Relaxed structures: Cu2Al3

A uniaxial stress strained Cu2Al3 along [11-20]. Positive strain is tensile. The atoms and the rest of the lattice relaxed, so that the only stress is the imposed one.

Cu2Al3 (P-3m1), relaxed in TM (VASP):
{"group": "P-3m1", "cell": {"a": 4.083, "c": 4.966}, "sites": [["Al", "1a", 0, 0, 0], ["Al", "2d", "1/3", "2/3", 0.6469], ["Cu", "2d", "1/3", "2/3", 0.154]]}

Cu2Al3 (P-3m1), -1% uniaxial strain along [11-20], relaxed in r2SCAN (our DFT code):
{"group": "C2/m", "cell": {"a": 7.138, "b": 4.061, "c": 4.996, "beta": 90.37}, "sites": [["Al", "2a", 0, 0, 0], ["Al", "4i", 0.1648, 0.5, 0.35], ["Cu", "4i", 0.1683, 0.5, 0.8398]]}

Cu2Al3 (P-3m1), -1% uniaxial strain along [11-20], relaxed in PBEsol (our DFT code):
{"group": "C2/m", "cell": {"a": 7.136, "b": 4.057, "c": 4.989, "beta": 90.41}, "sites": [["Al", "2a", 0, 0, 0], ["Al", "4i", 0.1646, 0.5, 0.3512], ["Cu", "4i", 0.1685, 0.5, 0.8418]]}

Cu2Al3 (P-3m1), -1% uniaxial strain along [11-20], relaxed in TM (VASP):
{"group": "C2/m", "cell": {"a": 7.117, "b": 4.042, "c": 4.972, "beta": 90.54}, "sites": [["Al", "2a", 0, 0, 0], ["Al", "4i", 0.1641, 0.5, 0.3521], ["Cu", "4i", 0.1697, 0.5, 0.8432]]}

Cu2Al3 (P-3m1), -1% uniaxial strain along [11-20], relaxed in HSE06 (our DFT code):
{"group": "C2/m", "cell": {"a": 7.182, "b": 4.082, "c": 5.029, "beta": 90.5}, "sites": [["Al", "2a", 0, 0, 0], ["Al", "4i", 0.1645, 0.5, 0.3514], ["Cu", "4i", 0.1686, 0.5, 0.8418]]}

Cu2Al3 (P-3m1), +1% uniaxial strain along [11-20], relaxed in r2SCAN (our DFT code):
{"group": "C2/m", "cell": {"a": 7.076, "b": 4.143, "c": 4.986, "beta": 90.23}, "sites": [["Al", "2a", 0, 0, 0], ["Al", "4i", 0.1683, 0.5, 0.65], ["Cu", "4i", 0.1653, 0.5, 0.1597]]}

Cu2Al3 (P-3m1), +1% uniaxial strain along [11-20], relaxed in PBEsol (our DFT code):
{"group": "C2/m", "cell": {"a": 7.066, "b": 4.139, "c": 4.978, "beta": 90.27}, "sites": [["Al", "2a", 0, 0, 0], ["Al", "4i", 0.1684, 0.5, 0.6487], ["Cu", "4i", 0.1652, 0.5, 0.1576]]}

Cu2Al3 (P-3m1), +1% uniaxial strain along [11-20], relaxed in TM (VASP):
{"group": "C2/m", "cell": {"a": 7.037, "b": 4.124, "c": 4.961, "beta": 90.28}, "sites": [["Al", "2a", 0, 0, 0], ["Al", "4i", 0.1694, 0.5, 0.6471], ["Cu", "4i", 0.1633, 0.5, 0.1545]]}

Cu2Al3 (P-3m1), +1% uniaxial strain along [11-20], relaxed in HSE06 (our DFT code):
{"group": "C2/m", "cell": {"a": 7.105, "b": 4.164, "c": 5.021, "beta": 90.38}, "sites": [["Al", "2a", 0, 0, 0], ["Al", "4i", 0.1686, 0.5, 0.6484], ["Cu", "4i", 0.1651, 0.5, 0.1576]]}

Cu2Al3 (P-3m1), +2% uniaxial strain along [11-20], relaxed in r2SCAN (our DFT code):
{"group": "C2/m", "cell": {"a": 7.051, "b": 4.184, "c": 4.98, "beta": 90.48}, "sites": [["Al", "2a", 0, 0, 0], ["Al", "4i", 0.1698, 0.5, 0.6498], ["Cu", "4i", 0.1641, 0.5, 0.1592]]}

Cu2Al3 (P-3m1), +2% uniaxial strain along [11-20], relaxed in PBEsol (our DFT code):
{"group": "C2/m", "cell": {"a": 7.036, "b": 4.18, "c": 4.97, "beta": 90.55}, "sites": [["Al", "2a", 0, 0, 0], ["Al", "4i", 0.1701, 0.5, 0.6485], ["Cu", "4i", 0.1638, 0.5, 0.157]]}

Cu2Al3 (P-3m1), +2% uniaxial strain along [11-20], relaxed in TM (VASP):
{"group": "C2/m", "cell": {"a": 7.008, "b": 4.165, "c": 4.956, "beta": 90.61}, "sites": [["Al", "2a", 0, 0, 0], ["Al", "4i", 0.1707, 0.5, 0.6474], ["Cu", "4i", 0.1626, 0.5, 0.1552]]}

Cu2Al3 (P-3m1), +2% uniaxial strain along [11-20], relaxed in HSE06 (our DFT code):
{"group": "C2/m", "cell": {"a": 7.074, "b": 4.206, "c": 5.015, "beta": 90.72}, "sites": [["Al", "2a", 0, 0, 0], ["Al", "4i", 0.1702, 0.5, 0.6482], ["Cu", "4i", 0.1637, 0.5, 0.1571]]}

Cu2Al3 (P-3m1), +2% uniaxial strain along [11-20], relaxed in vdW-DF-cx (SIESTA):
{"group": "C2/m", "cell": {"a": 7.093, "b": 4.215, "c": 5.02, "beta": 90.61}, "sites": [["Al", "2a", 0, 0, 0], ["Al", "4i", 0.1702, 0.5, 0.6473], ["Cu", "4i", 0.1641, 0.5, 0.1563]]}

Cu2Al3 (P-3m1), +2% uniaxial strain along [11-20], other dimensions held, relaxed in r2SCAN (our DFT code):
{"group": "C2/m", "cell": {"a": 7.104, "b": 4.184, "c": 4.991, "beta": 90.0}, "sites": [["Al", "2a", 0, 0, 0], ["Al", "4i", 0.169, 0.5, 0.35], ["Cu", "4i", 0.1649, 0.5, 0.8407]]}

Cu2Al3 (P-3m1), +2% uniaxial strain along [11-20], other dimensions held, relaxed in PBEsol (our DFT code):
{"group": "C2/m", "cell": {"a": 7.097, "b": 4.18, "c": 4.984, "beta": 90.0}, "sites": [["Al", "2a", 0, 0, 0], ["Al", "4i", 0.1692, 0.5, 0.3513], ["Cu", "4i", 0.1647, 0.5, 0.8429]]}

Cu2Al3 (P-3m1), +2% uniaxial strain along [11-20], other dimensions held, relaxed in TM (VASP):
{"group": "C2/m", "cell": {"a": 7.072, "b": 4.165, "c": 4.97, "beta": 90.0}, "sites": [["Al", "2a", 0, 0, 0], ["Al", "4i", 0.1701, 0.5, 0.3534], ["Cu", "4i", 0.1628, 0.5, 0.8472]]}

Cu2Al3 (P-3m1), +2% uniaxial strain along [11-20], other dimensions held, relaxed in HSE06 (our DFT code):
{"group": "C2/m", "cell": {"a": 7.142, "b": 4.206, "c": 5.024, "beta": 90.0}, "sites": [["Al", "2a", 0, 0, 0], ["Al", "4i", 0.1691, 0.5, 0.3517], ["Cu", "4i", 0.1648, 0.5, 0.8431]]}
